Trigonal Hg8S7Se from first principles

Hg8S7Se was built from Zn8S7Se (P3m1; itself made from ZnS by substitution) by replacing Zn by Hg.

How was it computed?
Structure relaxed by PBEsol in the program VASP. Relaxed separately: the machine-learned potential MACE-MPA-0.

Computing times, on virtual CPUs of a shared server
Method | k-points | One run
PBEsol (VASP) | 7×7×1 | 4.3 min on 1 CPU
MACE-MPA-0 | n/a | under 1 s on 1 CPU
One run is the wall time to compute the 16-atom cell from scratch, at fixed geometry with those k-points, plus any analysis of its bands, orbitals and charges, which differs between methods.

The formation energy's elemental references include the S8 molecule.

What does the calculation predict?
Method | Formation energy (eV/atom) | Volume per atom (Å³) | Bulk modulus (GPa)
PBEsol | −0.174 | 25.95 | n/a
MACE-MPA-0 | −0.142 | 27.61 | 47

It has no band gap in PBEsol. The force field Stillinger-Weber disagrees on the bulk modulus, giving 66 GPa.

What is known of its stability?
At 0 K, MACE-MPA-0 finds no imaginary vibration in a supercell of 64 atoms.

Where are the atoms?
data_Hg8S7Se
_symmetry_space_group_name_H-M 'P3m1'
_symmetry_Int_Tables_number 156
_cell_length_a 4.185
_cell_length_b 4.185
_cell_length_c 27.371
_cell_angle_alpha 90
_cell_angle_beta 90
_cell_angle_gamma 120
loop_
_atom_site_label
_atom_site_fract_x
_atom_site_fract_y
_atom_site_fract_z
S1 0.6667 0.3333 0.4704
S2 0.3333 0.6667 0.2228
S3 0 0 0.3465
S4 0.6667 0.3333 0.9651
S5 0.3333 0.6667 0.7178
S6 0 0 0.8413
S7 0 0 0.594
Hg1 0.6667 0.3333 0.377
Hg2 0.3333 0.6667 0.1302
Hg3 0 0 0.2534
Hg4 0 0 0.9951
Hg5 0.6667 0.3333 0.8714
Hg6 0.3333 0.6667 0.6242
Hg7 0 0 0.7478
Hg8 0 0 0.5007
Se1 0 0 0.0923